Orthorhombic Mn2Co3Ni3 from first principles

The starting structure is that of MnCo3 (Pm-3m), with 1/2 of the Co replaced by Ni in one ordered arrangement.

The geometry is from PBEsol (VASP, 500 eV cutoff) under symmetry constraints. Single-point runs followed with r2SCAN (VASP). Values from the machine-learned potential PET-OMat-S follow a separate relaxation.

Computing times, on virtual CPUs of a shared server
Method | k-points | One run
PBEsol (VASP) | 10×7×7 | 3.3 min on 8 CPUs
r2SCAN (VASP) | 10×7×7 | 5.1 min on 8 CPUs
PET-OMat-S | n/a | under 1 s on 1 CPU
One run is the wall time to compute the 8-atom cell from scratch, at fixed geometry with those k-points, plus any analysis of its bands, orbitals and charges, which differs between methods.

The density of states is a broadened average over interpolated bands, and can be 20% or more from the value at the Fermi level itself. The formation energy's elemental references include antiferromagnetic fcc Mn. The spins were started parallel, and another order may lie lower. The k-mesh alone can make changes of about 3% in the density of states, so its trend here is hardly resolved.

The crystal is orthorhombic (Pmm2). Its primitive cell in extended XYZ format, in Å:
8
Lattice="3.4603 0 0 0 0 -4.9016 0 4.9067 0" pbc="T T T"
Mn 0 4.865 0
Mn 0 2.494 -2.451
Co 0 2.46 0
Co 1.73 3.674 -3.676
Co 1.73 3.674 -1.226
Ni 1.73 1.226 -1.223
Ni 1.73 1.226 -3.679
Ni 0 0.008 -2.451

Property | PBEsol | PET-OMat-S | r2SCAN
Formation energy (eV/atom) | −0.003 | −0.021 | n/a
Spin moment per atom (μB) | 0.86 | n/a | 1.71
Volume per atom (Å³) | 10.40 | 11.13 | n/a
Bulk modulus (GPa) | n/a | 125 | n/a
Density of states at E_F (states/eV per atom) | 1.43 | n/a | 0.72

It has no band gap in PBEsol, and the states at the Fermi level are mainly Co d, Ni d and Mn d. The force field MEAM disagrees on the bulk modulus, giving 185 GPa. Local-orbital PBE in the program CP2K has no result, as it didn't converge within the allowed steps.

At 0 K, PET-OMat-S finds no imaginary vibration in a supercell of 64 atoms.